Relaxed structures: Mn2FeGa

In Mn2FeGa, every Mn atom was replaced by Ti or Cr. Each began in the structure of Mn2FeGa, and the atoms and the lattice relaxed within its symmetry.

Mn2FeGa (F-43m), spin-polarized, relaxed in r2SCAN (GPAW) (doubtful):
{"group": "F-43m", "cell": {"a": 5.864}, "sites": [["Fe", "4b", 0, 0, 0.5], ["Ga", "4d", 0.25, 0.25, 0.75], ["Mn", "4a", 0, 0, 0], ["Mn", "4c", 0.25, 0.25, 0.25]]}

Mn2FeGa (F-43m), spin-polarized, relaxed in mBEEF (VASP) (doubtful):
{"group": "F-43m", "cell": {"a": 5.834}, "sites": [["Fe", "4b", 0, 0, 0.5], ["Ga", "4d", 0.25, 0.25, 0.75], ["Mn", "4a", 0, 0, 0], ["Mn", "4c", 0.25, 0.25, 0.25]]}

Ti2FeGa (F-43m), relaxed in PBEsol (VASP):
{"group": "F-43m", "cell": {"a": 5.998}, "sites": [["Fe", "4b", 0, 0, 0.5], ["Ga", "4d", 0.25, 0.25, 0.75], ["Ti", "4a", 0, 0, 0], ["Ti", "4c", 0.25, 0.25, 0.25]]}

Ti2FeGa (F-43m), relaxed in mBEEF (VASP):
{"group": "F-43m", "cell": {"a": 6.04}, "sites": [["Fe", "4b", 0, 0, 0.5], ["Ga", "4d", 0.25, 0.25, 0.75], ["Ti", "4a", 0, 0, 0], ["Ti", "4c", 0.25, 0.25, 0.25]]}

Cr2FeGa (F-43m), spin-polarized, relaxed in mBEEF (VASP) (doubtful):
{"group": "F-43m", "cell": {"a": 5.865}, "sites": [["Cr", "4a", 0, 0, 0], ["Cr", "4c", 0.25, 0.25, 0.25], ["Fe", "4b", 0, 0, 0.5], ["Ga", "4d", 0.25, 0.25, 0.75]]}

Ti2FeGa (F-43m), held on the lattice of Mn2FeGa, spin-polarized, relaxed in PBEsol (VASP):
{"group": "F-43m", "cell": {"a": 5.673}, "sites": [["Fe", "4b", 0, 0, 0.5], ["Ga", "4d", 0.25, 0.25, 0.75], ["Ti", "4a", 0, 0, 0], ["Ti", "4c", 0.25, 0.25, 0.25]]}

Ti2FeGa (F-43m), held on the lattice of Mn2FeGa, spin-polarized, relaxed in mBEEF (VASP) (doubtful):
{"group": "F-43m", "cell": {"a": 5.834}, "sites": [["Fe", "4b", 0, 0, 0.5], ["Ga", "4d", 0.25, 0.25, 0.75], ["Ti", "4a", 0, 0, 0], ["Ti", "4c", 0.25, 0.25, 0.25]]}
